Relaxed structures: WMoSe2Te2

In WMoSe2Te2, every Mo atom was replaced by V, Nb or Ta. Each began in the structure of WMoSe2Te2, and the atoms and the lattice relaxed within its symmetry.

WVSe2Te2 (P-6m2), spin-polarized, relaxed in rev-vdW-DF2 (VASP):
{"group": "P-6m2", "cell": {"a": 3.439, "c": 13.191}, "sites": [["Se", "2h", "1/3", "2/3", 0.118], ["Te", "2g", 0, 0, 0.3587], ["V", "1a", 0, 0, 0], ["W", "1d", "1/3", "2/3", 0.5]]}

WVSe2Te2 (P-6m2), held on the lattice of WMoSe2Te2, spin-polarized, relaxed in rev-vdW-DF2 (VASP):
{"group": "P-6m2", "cell": {"a": 3.418, "c": 13.551}, "sites": [["Se", "2h", "1/3", "2/3", 0.1159], ["Te", "2g", 0, 0, 0.3614], ["V", "1a", 0, 0, 0], ["W", "1d", "1/3", "2/3", 0.5]]}
